Relaxed structures from a DFT study of Ga on Cu's site in Cu2O (Pn-3m)

They can include metastable forms and reference structures, such as a clean host or a free molecule. Learned potentials proposed many of the starting structures, and made any amorphous part.

A periodic cell (Cu35GaO18, charge +2), relaxed in r2SCAN:
54
Lattice="0 -4.2466 -8.4931 -8.4931 0 4.2466 -4.2466 8.4931 0" pbc="T T T"
Ga -4.563 3.987 -7.908
O -3.248 1.052 -7.347
Cu -4.311 -2.128 -6.408
Cu -2.116 0.02 -6.314
Cu -6.394 4.195 -6.273
Cu -4.274 2.13 -6.245
O -5.341 -1.01 -5.369
O -1.003 -1.07 -5.326
O -9.607 3.137 -5.274
O -5.314 3.2 -5.133
Cu -6.402 -2.149 -4.381
Cu -2.049 -2.13 -4.251
Cu -4.271 0.028 -4.291
Cu -8.557 -0.091 -4.206
Cu -10.69 2.116 -4.185
Cu -6.435 2.099 -4.183
Cu -8.514 4.221 -4.249
Cu -4.231 4.258 -4.079
O -7.462 -3.242 -3.319
O -7.534 1.034 -3.173
O -3.196 1.062 -3.214
O -7.397 5.293 -3.243
Cu -8.402 -2.083 -2.17
Cu -4.226 -2.142 -2.191
Cu -6.423 -0.031 -2.168
Cu -2.066 0.055 -2.165
Cu -10.586 4.303 -2.158
Cu -8.55 2.125 -2.095
Cu -4.247 2.129 -2.144
Cu -6.326 4.269 -2.147
Cu -4.135 6.443 -2.123
O -5.307 -1.08 -1.156
O -5.295 3.19 -1.072
O -5.172 7.569 -1.078
O -9.567 3.243 -1.047
Cu -6.359 6.407 -0.169
Cu -8.467 0.002 0.015
Cu -4.296 -0.044 -0.02
Cu -6.339 2.128 0.005
Cu -10.614 2.155 0.009
Cu -4.268 4.223 0.047
Cu -8.483 4.315 -0.009
Cu -10.564 6.361 -0.032
Cu -2.138 1.962 0.071
O -7.402 5.422 0.995
O -3.253 0.953 1.133
O -7.403 1.079 1.073
O -11.566 5.329 1.115
Cu -6.348 -0.006 2.119
Cu -8.496 2.119 2.123
Cu -6.384 4.312 2.056
Cu -8.512 6.373 2.124
Cu -10.568 4.211 2.184
O -9.61 3.055 3.251

A periodic cell (Cu35GaO18), relaxed in r2SCAN:
54
Lattice="0 -4.2466 -8.4931 -8.4931 0 4.2466 -4.2466 8.4931 0" pbc="T T T"
O -3.184 1.08 -7.388
Cu -2.093 -0.008 -6.372
Cu -6.447 0.099 -6.352
Cu -4.431 -2.017 -6.294
Cu -4.289 2.091 -6.32
Cu -6.535 4.291 -6.333
O -0.973 -1.082 -5.375
O -9.592 3.189 -5.325
O -5.401 3.192 -5.35
O -5.42 -0.917 -5.221
Cu -2.028 -2.137 -4.293
Cu -8.495 4.245 -4.279
Cu -4.269 4.205 -4.319
Cu -6.32 -2.131 -4.17
Cu -8.533 0.074 -4.231
Cu -4.269 0.069 -4.186
Cu -10.574 2.072 -4.237
Cu -6.406 2.135 -4.237
Cu -2.126 2.079 -4.183
O -7.353 5.276 -3.257
O -7.353 -3.32 -3.225
O -7.408 1.048 -3.149
O -3.159 1.03 -3.082
Cu -2.063 -0.181 -2.211
Cu -4.157 6.281 -2.235
Cu -8.396 6.353 -2.189
Cu -8.27 -2.123 -2.092
Cu -6.331 -0.038 -2.13
Cu -8.48 2.081 -2.077
Cu -10.518 4.173 -2.143
Cu -6.316 4.231 -2.149
Cu -4.241 2.096 -2.037
O -5.195 -1.071 -1.117
O -5.146 7.328 -1.123
O -9.54 3.117 -1
O -5.328 3.175 -1.011
Cu -10.532 6.342 -0.11
Cu -6.302 6.29 -0.122
Cu -8.499 0.01 0
Cu -4.337 0.066 0.044
Cu -8.486 4.229 0.014
Cu -4.253 4.258 0.037
Ga -0.599 0.405 0.12
Cu -6.428 2.146 0.055
Cu -2.364 2.323 0.062
O -11.614 5.257 0.898
O -7.445 5.379 0.997
O -7.514 1.099 1.12
O -3.384 1.177 1.152
Cu -6.373 0.018 2.081
Cu -10.623 4.278 2.085
Cu -8.508 6.426 2.074
Cu -8.58 2.181 2.171
O -9.635 3.268 3.238

A periodic cell (Cu35GaO18, charge +1, atomic moments summing to 1 μB), relaxed in r2SCAN:
54
Lattice="0 -4.2466 -8.4931 -8.4931 0 4.2466 -4.2466 8.4931 0" pbc="T T T"
O -3.166 1.058 -7.403
Cu -2.073 -0.004 -6.364
Cu -6.429 0.087 -6.356
Cu -6.473 4.294 -6.412
Cu -4.42 -2.047 -6.304
Cu -4.268 2.084 -6.343
O -0.964 -1.076 -5.353
O -5.375 3.207 -5.387
O -9.575 3.192 -5.327
O -5.415 -0.949 -5.226
Cu -2.029 -2.124 -4.275
Cu -6.376 2.148 -4.259
Cu -8.489 4.246 -4.269
Cu -4.273 4.225 -4.318
Cu -6.385 -2.147 -4.219
Cu -4.271 0.043 -4.183
Cu -8.522 0.08 -4.216
Cu -10.565 2.081 -4.237
Cu -2.129 2.08 -4.197
O -7.426 -3.348 -3.271
O -7.394 1.08 -3.16
O -7.348 5.277 -3.248
O -3.15 1.015 -3.097
Cu -2.049 -0.149 -2.173
Cu -10.586 4.14 -2.172
Cu -8.41 6.342 -2.189
Cu -4.139 6.348 -2.163
Cu -8.295 -2.132 -2.095
Cu -6.34 -0.032 -2.146
Cu -8.478 2.098 -2.081
Cu -4.238 2.088 -2.064
Cu -6.308 4.23 -2.143
O -5.242 -1.104 -1.132
O -9.561 3.136 -1.019
O -5.313 3.162 -1.019
O -5.125 7.407 -1.03
Cu -10.571 6.326 -0.1
Cu -6.294 6.327 -0.071
Cu -8.499 0.024 0.026
Cu -4.368 0.035 0.015
Cu -8.501 4.244 -0.004
Cu -4.241 4.243 0.027
Ga -0.592 0.439 0.114
Cu -6.421 2.155 0.067
Cu -2.297 2.236 0.053
O -11.658 5.281 0.947
O -7.442 5.365 0.999
O -7.509 1.115 1.143
O -3.391 1.141 1.117
Cu -6.366 0.035 2.104
Cu -10.631 4.287 2.094
Cu -8.512 6.403 2.079
Cu -8.579 2.172 2.211
O -9.639 3.276 3.254

A periodic cell (Cu35GaO18, charge +2), relaxed in r2SCAN:
54
Lattice="0 -4.2466 -8.4931 -8.4931 0 4.2466 -4.2466 8.4931 0" pbc="T T T"
O -3.147 0.91 -7.516
Cu -4.189 2.038 -6.476
Cu -4.227 -2.127 -6.342
Cu -2.134 -0.083 -6.349
Cu -6.384 4.169 -6.343
O -5.237 3.092 -5.381
O -5.298 -1.078 -5.272
O -9.391 3.118 -5.258
O -1.049 -1.037 -5.217
Cu -10.5 2.011 -4.251
Cu -6.338 2.064 -4.301
Cu -4.259 4.196 -4.265
Cu -6.434 -2.086 -4.236
Cu -8.529 0.014 -4.225
Cu -4.235 0.011 -4.235
Ga -12.235 3.712 -4.191
Cu -8.392 4.239 -4.186
Cu -2.129 -2.067 -4.147
O -7.602 -3.172 -3.274
O -7.438 1.081 -3.186
O -3.178 1.105 -3.198
O -7.446 5.373 -3.094
Cu -8.581 -2.099 -2.128
Cu -6.436 0.003 -2.08
Cu -4.301 2.102 -2.133
Cu -8.504 2.161 -2.137
Cu -6.426 4.236 -2.067
Cu -10.691 4.4 -2.094
Cu -4.392 6.41 -2.134
Cu -4.305 -2.094 -2.043
Cu -2.127 0.121 -2.047
O -5.423 3.08 -1.051
O -9.616 3.241 -1.133
O -5.386 -1.047 -0.988
O -5.288 7.586 -0.951
Cu -4.248 -0.022 0.04
Cu -10.633 2.187 -0.016
Cu -2.195 2.158 0.017
Cu -4.267 4.082 -0.025
Cu -8.509 4.233 -0.041
Cu -10.707 6.354 0.03
Cu -6.36 6.388 -0.01
Cu -8.47 -0.008 0.117
Cu -6.446 2.037 0.073
O -7.383 5.245 1.009
O -3.171 1.032 1.107
O -11.797 5.317 1.094
O -7.416 0.997 1.254
Cu -10.712 4.25 2.131
Cu -6.361 4.191 2.118
Cu -8.346 6.349 2.119
Cu -8.52 2.172 2.152
Cu -6.341 -0.069 2.301
O -9.619 3.219 3.197

A periodic cell (Cu35GaO18), relaxed in r2SCAN:
54
Lattice="0 -4.2466 -8.4931 -8.4931 0 4.2466 -4.2466 8.4931 0" pbc="T T T"
Ga -0.081 -4.218 -8.437
O -3.198 1.068 -7.449
Cu -4.23 -2.122 -6.396
Cu -2.141 0.015 -6.383
Cu -4.247 2.133 -6.383
Cu -6.355 4.247 -6.376
O -5.269 -1.03 -5.361
O -1.101 -1.041 -5.309
O -9.573 3.203 -5.297
O -5.292 3.196 -5.311
Cu -2.137 -2.126 -4.252
Cu -8.493 0.03 -4.251
Cu -4.243 0.052 -4.293
Cu -6.36 2.143 -4.258
Cu -8.474 4.239 -4.256
Cu -10.637 2.14 -4.25
Cu -2.12 2.119 -4.245
Cu -4.221 4.228 -4.237
Cu -6.225 -2.012 -4.146
O -7.407 1.071 -3.205
O -3.22 1.106 -3.194
O -7.423 5.289 -3.189
O -7.248 -3.034 -3.038
Cu -2.247 -0.117 -2.235
Cu -4.335 6.242 -2.247
Cu -4.237 -2.124 -2.131
Cu -6.363 0.015 -2.126
Cu -8.457 2.101 -2.12
Cu -4.274 2.141 -2.117
Cu -6.365 4.23 -2.124
Cu -8.368 -2.01 -2.022
Cu -10.464 4.352 -2.022
O -5.447 7.266 -1.236
O -5.296 -1.043 -1.071
O -9.507 3.135 -1.04
O -5.328 3.172 -1.035
Cu -6.49 6.265 -0.121
Cu -8.51 0.01 -0.016
Cu -4.264 0.013 0.007
Cu -6.381 2.104 0.018
Cu -2.105 2.109 0.009
Cu -8.485 4.205 0.044
Cu -4.24 4.221 0.003
Cu -10.579 6.368 -0.012
O -11.609 5.272 1.037
O -7.453 1.047 1.07
O -3.179 1.05 1.057
O -7.468 5.309 1.1
Cu -6.385 0.001 2.127
Cu -8.489 2.117 2.14
Cu -10.584 4.23 2.133
Cu -6.371 4.259 2.115
Cu -8.518 6.383 2.146
O -9.537 3.181 3.208

A periodic cell (Cu79GaO40, charge +2), relaxed in r2SCAN:
120
Lattice="4.2466 8.4931 8.4931 8.4931 -4.2466 8.4931 4.2466 8.4931 -8.4931" pbc="T T T"
Cu 6.38 6.414 -4.304
Cu 4.262 8.454 -4.308
Cu 6.344 10.602 -4.286
O 5.341 5.317 -3.253
O 5.283 9.538 -3.229
Cu 6.394 4.273 -2.157
Cu 8.471 10.603 -2.171
Cu 2.162 4.259 -2.128
Cu 4.282 6.346 -2.146
Cu 8.474 6.404 -2.132
Cu 6.343 8.492 -2.143
O 7.4 7.444 -1.062
O 7.375 11.625 -1.104
O 3.202 3.192 -1.042
Cu 2.047 2.192 -0.016
Cu 6.398 2.155 -0.001
Cu 4.27 4.252 0.016
Cu 8.52 4.264 0.013
Cu 6.358 6.371 0.009
Cu 10.549 6.44 0.004
Cu 4.261 8.463 0.025
Cu 8.483 8.49 -0.006
Cu 6.343 10.565 -0.011
Cu 8.505 12.577 -0.014
O 0.891 1.08 0.926
O 9.546 9.565 1.043
O 9.627 13.621 1.003
O 5.356 1.104 1.095
O 5.315 5.312 1.093
O 9.578 5.316 1.095
O 5.318 9.517 1.1
Cu 8.587 14.79 2.003
Cu 2.063 0.171 2.112
Cu 4.244 2.145 2.124
Cu 8.544 2.083 2.087
Cu 6.389 4.234 2.124
Cu 10.632 4.21 2.122
Cu 12.629 6.384 2.065
Cu 10.596 8.512 2.126
Cu 8.48 10.587 2.142
Cu 6.403 12.688 2.124
Cu 8.491 6.344 2.167
Cu 4.263 6.384 2.153
Cu 6.376 8.457 2.168
Cu 10.681 12.662 2.159
O 3.133 -0.975 3.096
O 7.467 3.145 3.139
O 11.767 3.11 3.075
O 3.159 3.196 3.172
O 7.418 7.384 3.243
O 11.677 7.477 3.198
O 7.416 11.622 3.233
O 11.721 11.622 3.25
Cu 4.226 0.024 4.195
Cu 6.393 2.114 4.215
Cu 10.681 2.085 4.17
Cu 8.545 4.186 4.199
Cu 10.639 6.364 4.226
Cu 8.508 12.708 4.24
Cu 8.535 0.007 4.263
Cu 4.222 4.249 4.252
Cu 6.333 6.328 4.289
Cu 4.283 8.492 4.31
Cu 8.497 8.457 4.273
Cu 12.753 8.522 4.263
Cu 6.388 10.554 4.332
Cu 10.617 10.577 4.288
Cu 12.765 12.737 4.268
O 5.303 1.068 5.263
O 9.61 1.087 5.295
O 9.621 5.229 5.255
O 9.545 9.522 5.346
O 13.815 9.599 5.313
O 13.797 13.847 5.302
O 5.223 5.325 5.368
O 5.365 9.478 5.435
Cu 6.363 0.015 6.333
Cu 8.523 2.142 6.345
Cu 10.67 4.187 6.344
Cu 8.596 6.312 6.323
Cu 8.513 -2.107 6.366
Cu 6.327 4.239 6.371
Cu 12.731 6.347 6.35
Cu 4.111 6.424 6.361
Cu 10.609 8.456 6.405
Cu 14.844 8.504 6.365
Cu 8.509 10.606 6.408
Cu 12.767 10.66 6.386
Cu 14.893 12.888 6.425
Cu 6.431 8.403 6.491
O 7.406 -1.061 7.4
O 11.721 3.149 7.434
O 7.436 3.189 7.406
O 11.69 7.393 7.449
O 11.692 11.722 7.428
O 7.609 7.354 7.468
O 15.937 11.847 7.542
Cu 8.47 0 8.463
Cu 6.369 2.115 8.462
Cu 10.62 2.113 8.477
Cu 8.488 4.242 8.491
Cu 6.543 6.186 8.473
Cu 10.632 6.335 8.52
Ga 4.804 7.939 8.5
Cu 8.653 8.471 8.494
Cu 12.773 8.458 8.483
Cu 14.84 10.673 8.483
O 9.54 1.056 9.522
O 13.866 9.509 9.526
O 9.535 5.297 9.577
Cu 10.588 -0.011 10.589
Cu 8.513 2.095 10.634
Cu 10.618 4.264 10.65
Cu 12.76 6.347 10.646
Cu 8.477 6.411 10.597
Cu 10.657 8.512 10.637
O 11.712 3.224 11.704
O 11.718 7.44 11.691
Cu 10.617 6.403 12.731
Cu 10.655 2.154 12.758

A periodic cell (Cu79GaO40), relaxed in r2SCAN:
120
Lattice="4.2466 8.4931 8.4931 8.4931 -4.2466 8.4931 4.2466 8.4931 -8.4931" pbc="T T T"
Cu 6.354 10.589 -4.312
Cu 6.355 6.343 -4.228
O 5.272 5.306 -3.164
O 5.302 9.536 -3.231
Cu 6.371 8.501 -2.155
Cu 8.486 10.652 -2.16
Cu 6.367 4.26 -2.119
Cu 4.209 6.393 -2.134
Cu 8.502 6.373 -2.085
Cu 6.396 12.75 -2.139
O 3.137 3.226 -1.061
O 7.435 7.48 -1.064
O 7.463 11.706 -1.062
Cu 2.159 2.066 -0.016
Cu 4.208 4.288 -0.007
Cu 8.364 4.335 0.033
Cu 6.342 6.433 -0.013
Cu 10.359 6.583 0.026
Cu 8.473 8.54 0.028
Cu 10.589 10.644 0.047
Cu 6.363 10.66 -0.028
Cu 8.523 12.754 0.017
Ga 12.096 4.697 0.116
O 1.11 0.91 0.965
O 5.339 1.052 1.01
O 5.282 5.35 1.038
O 5.254 9.618 1.002
O 9.332 5.435 1.132
O 9.528 9.588 1.119
O 9.558 13.834 1.088
Cu 2.183 -0.078 2.077
Cu 4.25 2.103 2.057
Cu 8.522 2.163 2.061
Cu 2.115 4.227 2.077
Cu 6.361 4.28 2.086
Cu 10.474 4.305 2.117
Cu 4.229 6.398 2.117
Cu 12.946 6.352 2.129
Cu 10.645 8.499 2.104
Cu 6.299 8.611 2.125
Cu 10.613 12.762 2.144
Cu 8.321 6.501 2.205
Cu 8.46 10.658 2.163
Cu 8.472 14.855 2.169
O 3.176 3.15 3.122
O 7.461 3.224 3.127
O 11.614 3.232 3.135
O 11.76 7.413 3.092
O 3.199 -1.12 3.206
O 7.362 11.709 3.203
O 11.699 11.707 3.186
O 7.341 7.624 3.267
Cu 4.231 0 4.226
Cu 8.453 0.017 4.232
Cu 6.389 2.165 4.177
Cu 10.577 2.163 4.211
Cu 4.264 4.204 4.16
Cu 12.698 4.248 4.217
Cu 8.514 4.297 4.189
Cu 6.357 6.425 4.248
Cu 10.664 6.407 4.178
Cu 12.765 8.487 4.197
Cu 8.464 8.627 4.311
Cu 6.295 10.67 4.289
Cu 10.639 10.669 4.267
Cu 8.447 12.758 4.256
Cu 12.751 12.754 4.274
O 5.275 1.136 5.216
O 5.373 5.215 5.217
O 9.568 5.381 5.241
O 9.523 1.093 5.272
O 13.819 9.541 5.276
O 5.244 9.621 5.386
O 9.589 9.632 5.357
O 13.816 13.766 5.381
Cu 6.318 0.11 6.322
Cu 10.597 4.3 6.319
Cu 4.37 6.291 6.318
Cu 8.5 6.405 6.331
Cu 12.759 6.379 6.316
Cu 6.386 8.512 6.322
Cu 12.792 10.634 6.347
Cu 14.925 12.585 6.285
Cu 8.4 -2.042 6.425
Cu 10.568 0.035 6.36
Cu 8.474 2.144 6.358
Cu 6.411 4.213 6.354
Cu 10.651 8.532 6.37
Cu 8.487 10.675 6.395
O 7.314 -0.932 7.443
O 11.633 3.224 7.393
O 7.416 7.429 7.403
O 11.718 7.443 7.389
O 16.113 11.627 7.392
O 11.711 11.69 7.4
O 7.436 3.177 7.472
Cu 12.708 4.279 8.446
Cu 10.643 6.393 8.448
Cu 12.773 8.516 8.444
Cu 14.966 10.569 8.398
Cu 8.444 0.087 8.472
Cu 10.599 2.156 8.476
Cu 8.508 4.269 8.488
Cu 6.433 6.312 8.487
Cu 8.498 8.479 8.463
Cu 10.659 10.618 8.465
O 9.556 1.085 9.545
O 9.594 5.332 9.522
O 13.831 9.6 9.486
Cu 8.501 2.144 10.616
Cu 10.634 4.265 10.601
Cu 8.519 6.351 10.61
Cu 12.698 6.4 10.605
Cu 10.617 8.483 10.593
Cu 14.843 8.534 10.595
O 11.689 3.222 11.69
O 11.63 7.42 11.702
Cu 10.635 2.139 12.738
Cu 12.724 4.297 12.774
Cu 10.585 6.354 12.781

A periodic cell (Cu79GaO40, charge +1, atomic moments summing to 1 μB), relaxed in r2SCAN:
120
Lattice="4.2466 8.4931 8.4931 8.4931 -4.2466 8.4931 4.2466 8.4931 -8.4931" pbc="T T T"
Cu 6.343 10.576 -4.283
Cu 6.351 6.345 -4.23
O 5.264 5.3 -3.181
O 5.295 9.515 -3.209
Cu 6.339 4.236 -2.132
Cu 8.498 6.346 -2.095
Cu 4.211 6.386 -2.137
Cu 6.368 8.471 -2.141
Cu 8.488 10.647 -2.149
Cu 6.407 12.746 -2.107
O 7.44 7.442 -1.056
O 3.126 3.214 -1.036
O 7.464 11.69 -1.037
Cu 2.125 2.053 -0.018
Cu 4.203 4.272 0.018
Cu 8.347 4.29 0.017
Cu 6.35 6.398 0.004
Cu 10.414 6.522 0.03
Cu 8.487 8.51 0.018
Cu 6.367 10.639 -0.001
Cu 10.607 10.629 0.034
Cu 8.525 12.751 0.027
Ga 12.109 4.751 0.101
O 1.05 0.883 0.942
O 5.31 1.039 1.044
O 5.268 9.595 1.037
O 5.282 5.333 1.063
O 9.335 5.405 1.093
O 9.546 9.56 1.1
O 9.571 13.82 1.099
Cu 2.127 -0.128 2.051
Cu 4.235 2.094 2.095
Cu 8.505 2.138 2.08
Cu 2.113 4.213 2.11
Cu 6.359 4.272 2.115
Cu 10.508 4.322 2.062
Cu 12.94 6.343 2.146
Cu 4.24 6.392 2.145
Cu 10.653 8.497 2.122
Cu 8.352 6.473 2.207
Cu 6.31 8.573 2.151
Cu 8.47 10.615 2.16
Cu 10.625 12.744 2.153
Cu 8.472 14.849 2.158
O 7.46 3.212 3.147
O 11.617 3.255 3.096
O 11.771 7.417 3.116
O 3.183 -1.111 3.196
O 3.171 3.144 3.163
O 7.372 11.671 3.195
O 11.701 11.686 3.202
O 7.354 7.571 3.281
Cu 4.224 -0.002 4.223
Cu 8.472 0.019 4.237
Cu 6.388 2.155 4.202
Cu 10.594 2.164 4.181
Cu 4.249 4.204 4.214
Cu 12.702 4.247 4.208
Cu 8.509 4.285 4.21
Cu 10.669 6.414 4.199
Cu 12.776 8.491 4.228
Cu 8.451 12.737 4.239
Cu 6.349 6.399 4.279
Cu 8.461 8.596 4.323
Cu 6.304 10.655 4.306
Cu 10.624 10.652 4.27
Cu 12.766 12.73 4.28
O 5.272 1.116 5.233
O 9.58 5.363 5.245
O 9.556 1.093 5.264
O 5.332 5.242 5.279
O 13.835 9.541 5.311
O 5.244 9.621 5.416
O 9.571 9.621 5.364
O 13.833 13.743 5.389
Cu 6.311 0.083 6.335
Cu 8.498 2.144 6.346
Cu 10.608 4.285 6.328
Cu 8.515 6.392 6.337
Cu 12.746 6.359 6.338
Cu 14.936 12.592 6.335
Cu 10.58 0.032 6.37
Cu 6.406 4.219 6.369
Cu 4.389 6.351 6.405
Cu 6.388 8.517 6.356
Cu 10.637 8.522 6.379
Cu 12.782 10.619 6.367
Cu 8.469 10.665 6.403
Cu 8.408 -2.049 6.463
O 11.65 3.216 7.404
O 7.426 7.416 7.406
O 11.703 7.433 7.404
O 11.668 11.658 7.398
O 7.326 -0.933 7.473
O 7.449 3.169 7.46
O 16.121 11.683 7.504
Cu 8.462 0.087 8.499
Cu 10.616 2.149 8.487
Cu 8.515 4.252 8.498
Cu 12.72 4.27 8.466
Cu 6.437 6.308 8.495
Cu 10.64 6.379 8.474
Cu 8.48 8.479 8.48
Cu 12.752 8.504 8.469
Cu 10.616 10.601 8.479
Cu 14.956 10.579 8.452
O 9.592 5.313 9.545
O 13.821 9.581 9.507
O 9.578 1.08 9.567
Cu 8.514 2.132 10.635
Cu 10.642 4.26 10.63
Cu 8.513 6.343 10.624
Cu 12.704 6.39 10.623
Cu 10.595 8.469 10.624
Cu 14.848 8.504 10.597
O 11.7 3.216 11.719
O 11.638 7.419 11.719
Cu 10.644 2.141 12.769
Cu 12.73 4.285 12.809
Cu 10.591 6.341 12.785

A periodic cell (Cu35GaO18, charge +2), relaxed in HSE06:
54
Lattice="0 -4.2466 -8.4931 -8.4931 0 4.2466 -4.2466 8.4931 0" pbc="T T T"
O -3.167 0.981 -7.516
Cu -4.193 2.078 -6.468
Cu -2.125 -0.034 -6.363
Cu -6.362 4.193 -6.375
Cu -4.229 -2.128 -6.339
O -5.245 3.114 -5.392
O -5.29 -1.064 -5.278
O -1.048 -1.04 -5.257
O -9.463 3.147 -5.237
Cu -6.337 2.088 -4.289
Cu -4.263 4.207 -4.269
Cu -6.407 -2.095 -4.241
Cu -2.117 -2.076 -4.181
Cu -8.514 0.009 -4.229
Cu -4.228 0.01 -4.228
Cu -10.555 2.064 -4.245
Ga -12.293 3.769 -4.2
Cu -8.421 4.263 -4.181
O -7.562 -3.223 -3.276
O -7.438 1.081 -3.192
O -3.177 1.089 -3.175
O -7.423 5.373 -3.107
Cu -8.579 -2.137 -2.135
Cu -4.284 -2.093 -2.063
Cu -6.418 0.005 -2.099
Cu -8.498 2.139 -2.122
Cu -4.3 2.098 -2.121
Cu -6.41 4.237 -2.073
Cu -10.648 4.351 -2.092
Cu -4.368 6.373 -2.138
Cu -2.107 0.099 -2.047
O -9.598 3.21 -1.101
O -5.378 -1.06 -1.011
O -5.413 3.089 -1.042
O -5.259 7.543 -0.939
Cu -4.267 -0.021 0.03
Cu -10.621 2.147 -0.003
Cu -2.169 2.133 0.028
Cu -4.292 4.137 -0.026
Cu -8.511 4.226 -0.016
Cu -10.689 6.348 0.021
Cu -6.384 6.373 0.01
Cu -8.49 -0.01 0.096
Cu -6.431 2.041 0.088
O -7.417 5.258 1.045
O -3.186 1.031 1.097
O -11.768 5.303 1.082
O -7.436 0.99 1.241
Cu -10.687 4.241 2.129
Cu -6.36 4.208 2.124
Cu -8.43 6.341 2.136
Cu -8.523 2.135 2.192
Cu -6.358 -0.06 2.272
O -9.612 3.211 3.213

A periodic cell (Cu35GaO18, charge +1, net moment 1 μB), relaxed in HSE06:
54
Lattice="0 -4.2466 -8.4931 -8.4931 0 4.2466 -4.2466 8.4931 0" pbc="T T T"
O -3.166 1.052 -7.404
Cu -2.077 -0.005 -6.359
Cu -6.429 0.078 -6.358
Cu -4.266 2.096 -6.359
Cu -6.469 4.295 -6.41
Cu -4.403 -2.047 -6.304
O -5.372 3.211 -5.393
O -0.97 -1.07 -5.34
O -9.571 3.193 -5.322
O -5.409 -0.955 -5.231
Cu -2.038 -2.122 -4.273
Cu -6.377 2.151 -4.265
Cu -8.484 4.247 -4.266
Cu -4.272 4.228 -4.319
Cu -6.39 -2.147 -4.23
Cu -4.267 0.039 -4.189
Cu -8.515 0.067 -4.215
Cu -10.584 2.095 -4.239
Cu -2.129 2.087 -4.204
O -7.438 -3.345 -3.277
O -7.395 1.081 -3.165
O -7.351 5.283 -3.241
O -3.153 1.022 -3.107
Cu -2.056 -0.131 -2.165
Cu -10.598 4.14 -2.17
Cu -8.418 6.339 -2.184
Cu -4.136 6.356 -2.154
Cu -8.315 -2.133 -2.092
Cu -6.341 -0.025 -2.146
Cu -8.477 2.106 -2.09
Cu -4.241 2.094 -2.074
Cu -6.318 4.229 -2.137
O -5.254 -1.106 -1.132
O -9.561 3.141 -1.026
O -5.309 3.164 -1.022
O -5.127 7.422 -1.02
Cu -10.578 6.331 -0.088
Cu -6.299 6.337 -0.055
Cu -8.49 0.025 0.027
Cu -4.351 0.022 0.006
Cu -8.502 4.246 -0.008
Cu -4.24 4.24 0.026
Ga -0.557 0.413 0.111
Cu -6.419 2.15 0.058
Cu -2.264 2.201 0.053
O -11.665 5.283 0.955
O -7.444 5.36 1.003
O -7.505 1.117 1.146
O -3.379 1.134 1.111
Cu -6.38 0.032 2.122
Cu -10.637 4.281 2.097
Cu -8.513 6.399 2.085
Cu -8.577 2.175 2.205
O -9.637 3.264 3.253

A periodic cell (Cu35GaO18), relaxed in HSE06:
54
Lattice="0 -4.2466 -8.4931 -8.4931 0 4.2466 -4.2466 8.4931 0" pbc="T T T"
O -3.188 1.071 -7.387
Cu -2.094 -0.006 -6.362
Cu -4.289 2.116 -6.35
Cu -4.411 -2.015 -6.287
Cu -6.522 4.296 -6.339
O -0.979 -1.074 -5.353
O -9.596 3.189 -5.315
O -5.402 3.183 -5.349
O -5.412 -0.917 -5.227
Cu -2.05 -2.135 -4.295
Cu -8.495 4.244 -4.271
Cu -4.269 4.201 -4.331
Cu -6.345 -2.124 -4.204
Cu -8.526 0.044 -4.225
Cu -4.26 0.058 -4.186
Cu -10.614 2.1 -4.234
Cu -6.408 2.128 -4.237
Cu -2.119 2.081 -4.188
O -7.34 -3.312 -3.219
O -7.416 1.043 -3.154
O -7.367 5.286 -3.246
O -3.156 1.033 -3.095
Cu -2.062 -0.136 -2.173
Cu -4.143 6.279 -2.239
Cu -8.413 6.353 -2.179
Cu -8.329 -2.138 -2.108
Cu -6.329 -0.017 -2.124
Cu -8.474 2.087 -2.084
Cu -4.238 2.107 -2.06
Cu -10.53 4.16 -2.131
Cu -6.337 4.228 -2.146
O -5.21 -1.066 -1.116
O -5.144 7.316 -1.131
O -9.53 3.119 -1.002
O -5.322 3.181 -1.026
Cu -10.538 6.349 -0.103
Cu -6.308 6.319 -0.088
Cu -8.485 0.013 0.008
Cu -4.311 0.052 0.028
Cu -6.414 2.149 0.047
Cu -8.482 4.242 0.004
Cu -4.254 4.255 0.032
Ga -0.539 0.349 0.12
Cu -2.317 2.276 0.063
O -11.618 5.252 0.889
O -7.45 5.38 1.007
O -7.499 1.108 1.119
O -3.39 1.168 1.15
Cu -6.399 0.024 2.122
Cu -10.624 4.275 2.072
Cu -6.442 4.34 2.134
Cu -8.52 6.419 2.087
Cu -8.567 2.183 2.174
O -9.634 3.27 3.225

A periodic cell (Cu35GaO18, charge +2), relaxed in DD-RSH-CAM:
54
Lattice="0 -4.2466 -8.4931 -8.4931 0 4.2466 -4.2466 8.4931 0" pbc="T T T"
O -3.184 1.04 -7.503
Cu -4.214 2.118 -6.46
Cu -4.228 -2.127 -6.354
Cu -6.367 -0.023 -6.363
Cu -2.132 0 -6.366
Cu -6.355 4.211 -6.399
O -5.265 3.144 -5.391
O -5.28 -1.054 -5.301
O -1.067 -1.045 -5.279
O -9.523 3.177 -5.229
Cu -6.343 2.105 -4.285
Cu -4.251 4.214 -4.274
Cu -6.378 -2.091 -4.239
Cu -2.117 -2.086 -4.197
Cu -8.503 -0.003 -4.222
Cu -4.233 0.012 -4.232
Cu -10.596 2.108 -4.237
Cu -2.125 2.123 -4.234
Ga -12.364 3.839 -4.211
Cu -8.446 4.272 -4.175
O -7.514 -3.242 -3.252
O -7.431 1.076 -3.196
O -3.194 1.086 -3.167
O -7.407 5.359 -3.114
Cu -4.347 6.332 -2.159
Cu -8.564 -2.143 -2.133
Cu -4.261 -2.099 -2.077
Cu -6.404 -0.002 -2.116
Cu -2.117 0.07 -2.063
Cu -8.482 2.113 -2.105
Cu -4.302 2.103 -2.113
Cu -6.394 4.232 -2.074
Cu -10.596 4.32 -2.067
O -9.562 3.171 -1.063
O -5.364 -1.069 -1.036
O -5.395 3.105 -1.029
O -5.258 7.502 -0.96
Cu -4.278 -0.019 0.016
Cu -2.152 2.112 0.033
Cu -8.503 4.215 0.019
Cu -4.294 4.182 -0.023
Cu -10.66 6.342 0.01
Cu -6.41 6.361 0.016
Cu -8.508 -0.021 0.076
Cu -6.424 2.051 0.087
O -3.195 1.027 1.082
O -11.719 5.28 1.067
O -7.448 5.276 1.084
O -7.454 0.988 1.215
Cu -10.651 4.221 2.131
Cu -8.521 2.101 2.216
Cu -8.489 6.345 2.16
Cu -6.393 -0.046 2.256
O -9.593 3.187 3.233
